Relaxed structures: LaCeBr6

A uniaxial stress strained LaCeBr6 along [0001]. Positive strain is tensile. The atoms and the rest of the lattice relaxed, so that the only stress is the imposed one.

LaCeBr6 (P-6), -1.5% uniaxial strain along [0001], spin-polarized, relaxed in PBE (VASP):
{"group": "P-6", "cell": {"a": 8.267, "c": 4.344}, "sites": [["Br", "3j", 0.0604, 0.6343, 0], ["Br", "3k", 0.2768, 0.0337, 0.5], ["Ce", "1d", "1/3", "2/3", 0.5], ["La", "1a", 0, 0, 0]]}

LaCeBr6 (P-6), +1.5% uniaxial strain along [0001], spin-polarized, relaxed in PBE (VASP):
{"group": "P-6", "cell": {"a": 8.122, "c": 4.477}, "sites": [["Br", "3j", 0.0584, 0.6352, 0], ["Br", "3k", 0.2782, 0.032, 0.5], ["Ce", "1d", "1/3", "2/3", 0.5], ["La", "1a", 0, 0, 0]]}

LaCeBr6 (P-6), +3% uniaxial strain along [0001], spin-polarized, relaxed in PBE (VASP):
{"group": "P-6", "cell": {"a": 8.06, "c": 4.543}, "sites": [["Br", "3j", 0.0576, 0.6356, 0], ["Br", "3k", 0.2786, 0.0312, 0.5], ["Ce", "1d", "1/3", "2/3", 0.5], ["La", "1a", 0, 0, 0]]}

LaCeBr6 (P-6), +3% uniaxial strain along [0001], other dimensions held, spin-polarized, relaxed in PBE (VASP):
{"group": "P-6", "cell": {"a": 8.191, "c": 4.543}, "sites": [["Br", "3j", 0.0621, 0.638, 0], ["Br", "3k", 0.2741, 0.0288, 0.5], ["Ce", "1d", "1/3", "2/3", 0.5], ["La", "1a", 0, 0, 0]]}
